Relaxed structures: Pb4STe3

Biaxial strain was applied to Pb4STe3 in the (0001) plane. Positive strain is tensile. Indices refer to the conventional cell of the ordered crystal (R-3m). On the cubic axes of the simpler crystal in which S and Te aren't told apart, (0001) is of the type {111}. The atoms and the rest of the lattice relaxed, so that the only stress is the imposed one.

Pb4STe3 (R-3m), relaxed in r2SCAN (VASP):
{"group": "R-3m", "cell": {"a": 4.523, "c": 88.45}, "sites": [["Pb", "3a", 0, 0, 0], ["Pb", "3b", 0, 0, 0.5], ["Pb", "6c", 0, 0, 0.1231], ["Pb", "6c", 0, 0, 0.2539], ["Pb", "6c", 0, 0, 0.3689], ["S", "6c", 0, 0, 0.3154], ["Te", "6c", 0, 0, 0.0576], ["Te", "6c", 0, 0, 0.1885], ["Te", "6c", 0, 0, 0.4346]]}

Pb4STe3 (R-3m), relaxed in PBEsol (VASP):
{"group": "R-3m", "cell": {"a": 4.459, "c": 87.287}, "sites": [["Pb", "3a", 0, 0, 0], ["Pb", "3b", 0, 0, 0.5], ["Pb", "6c", 0, 0, 0.1313], ["Pb", "6c", 0, 0, 0.246], ["Pb", "6c", 0, 0, 0.377], ["S", "6c", 0, 0, 0.1846], ["Te", "6c", 0, 0, 0.0654], ["Te", "6c", 0, 0, 0.3115], ["Te", "6c", 0, 0, 0.4425]]}

Pb4STe3 (R-3m), -3% biaxial strain in the (0001) plane, relaxed in r2SCAN (VASP):
{"group": "R-3m", "cell": {"a": 4.387, "c": 91.258}, "sites": [["Pb", "3a", 0, 0, 0], ["Pb", "3b", 0, 0, 0.5], ["Pb", "6c", 0, 0, 0.1231], ["Pb", "6c", 0, 0, 0.2538], ["Pb", "6c", 0, 0, 0.3692], ["S", "6c", 0, 0, 0.3153], ["Te", "6c", 0, 0, 0.0578], ["Te", "6c", 0, 0, 0.1884], ["Te", "6c", 0, 0, 0.4347]]}

Pb4STe3 (R-3m), -3% biaxial strain in the (0001) plane, relaxed in PBEsol (VASP):
{"group": "R-3m", "cell": {"a": 4.326, "c": 90.177}, "sites": [["Pb", "3a", 0, 0, 0], ["Pb", "3b", 0, 0, 0.5], ["Pb", "6c", 0, 0, 0.1231], ["Pb", "6c", 0, 0, 0.2539], ["Pb", "6c", 0, 0, 0.369], ["S", "6c", 0, 0, 0.3153], ["Te", "6c", 0, 0, 0.0577], ["Te", "6c", 0, 0, 0.1884], ["Te", "6c", 0, 0, 0.4347]]}

Pb4STe3 (R-3m), -1.5% biaxial strain in the (0001) plane, relaxed in r2SCAN (VASP):
{"group": "R-3m", "cell": {"a": 4.455, "c": 89.862}, "sites": [["Pb", "3a", 0, 0, 0], ["Pb", "3b", 0, 0, 0.5], ["Pb", "6c", 0, 0, 0.1231], ["Pb", "6c", 0, 0, 0.2539], ["Pb", "6c", 0, 0, 0.3691], ["S", "6c", 0, 0, 0.3153], ["Te", "6c", 0, 0, 0.0577], ["Te", "6c", 0, 0, 0.1884], ["Te", "6c", 0, 0, 0.4347]]}

Pb4STe3 (R-3m), -1.5% biaxial strain in the (0001) plane, relaxed in PBEsol (VASP):
{"group": "R-3m", "cell": {"a": 4.393, "c": 88.728}, "sites": [["Pb", "3a", 0, 0, 0], ["Pb", "3b", 0, 0, 0.5], ["Pb", "6c", 0, 0, 0.123], ["Pb", "6c", 0, 0, 0.254], ["Pb", "6c", 0, 0, 0.3689], ["S", "6c", 0, 0, 0.3154], ["Te", "6c", 0, 0, 0.0576], ["Te", "6c", 0, 0, 0.1885], ["Te", "6c", 0, 0, 0.4346]]}

Pb4STe3 (R-3m), +1.5% biaxial strain in the (0001) plane, relaxed in r2SCAN (VASP):
{"group": "R-3m", "cell": {"a": 4.59, "c": 87.074}, "sites": [["Pb", "3a", 0, 0, 0], ["Pb", "3b", 0, 0, 0.5], ["Pb", "6c", 0, 0, 0.1312], ["Pb", "6c", 0, 0, 0.246], ["Pb", "6c", 0, 0, 0.377], ["S", "6c", 0, 0, 0.1845], ["Te", "6c", 0, 0, 0.0655], ["Te", "6c", 0, 0, 0.3115], ["Te", "6c", 0, 0, 0.4425]]}

Pb4STe3 (R-3m), +1.5% biaxial strain in the (0001) plane, relaxed in PBEsol (VASP):
{"group": "R-3m", "cell": {"a": 4.527, "c": 85.81}, "sites": [["Pb", "3a", 0, 0, 0], ["Pb", "3b", 0, 0, 0.5], ["Pb", "6c", 0, 0, 0.1314], ["Pb", "6c", 0, 0, 0.2458], ["Pb", "6c", 0, 0, 0.3771], ["S", "6c", 0, 0, 0.1845], ["Te", "6c", 0, 0, 0.0655], ["Te", "6c", 0, 0, 0.3115], ["Te", "6c", 0, 0, 0.4426]]}

Pb4STe3 (R-3m), +3% biaxial strain in the (0001) plane, relaxed in r2SCAN (VASP):
{"group": "R-3m", "cell": {"a": 4.658, "c": 85.658}, "sites": [["Pb", "3a", 0, 0, 0], ["Pb", "3b", 0, 0, 0.5], ["Pb", "6c", 0, 0, 0.1314], ["Pb", "6c", 0, 0, 0.2458], ["Pb", "6c", 0, 0, 0.3771], ["S", "6c", 0, 0, 0.1844], ["Te", "6c", 0, 0, 0.0656], ["Te", "6c", 0, 0, 0.3115], ["Te", "6c", 0, 0, 0.4427]]}

Pb4STe3 (R-3m), +3% biaxial strain in the (0001) plane, relaxed in PBEsol (VASP):
{"group": "R-3m", "cell": {"a": 4.593, "c": 84.315}, "sites": [["Pb", "3a", 0, 0, 0], ["Pb", "3b", 0, 0, 0.5], ["Pb", "6c", 0, 0, 0.1317], ["Pb", "6c", 0, 0, 0.2457], ["Pb", "6c", 0, 0, 0.3771], ["S", "6c", 0, 0, 0.1844], ["Te", "6c", 0, 0, 0.0656], ["Te", "6c", 0, 0, 0.3115], ["Te", "6c", 0, 0, 0.4428]]}

Pb4STe3 (R-3m), +3% biaxial strain in the (0001) plane, other dimensions held, relaxed in r2SCAN (VASP):
{"group": "R-3m", "cell": {"a": 4.658, "c": 88.474}, "sites": [["Pb", "3a", 0, 0, 0], ["Pb", "3b", 0, 0, 0.5], ["Pb", "6c", 0, 0, 0.123], ["Pb", "6c", 0, 0, 0.2539], ["Pb", "6c", 0, 0, 0.3689], ["S", "6c", 0, 0, 0.3154], ["Te", "6c", 0, 0, 0.0576], ["Te", "6c", 0, 0, 0.1885], ["Te", "6c", 0, 0, 0.4346]]}

Pb4STe3 (R-3m), +3% biaxial strain in the (0001) plane, other dimensions held, relaxed in PBEsol (VASP):
{"group": "R-3m", "cell": {"a": 4.593, "c": 87.288}, "sites": [["Pb", "3a", 0, 0, 0], ["Pb", "3b", 0, 0, 0.5], ["Pb", "6c", 0, 0, 0.1312], ["Pb", "6c", 0, 0, 0.246], ["Pb", "6c", 0, 0, 0.377], ["S", "6c", 0, 0, 0.1846], ["Te", "6c", 0, 0, 0.0654], ["Te", "6c", 0, 0, 0.3115], ["Te", "6c", 0, 0, 0.4425]]}
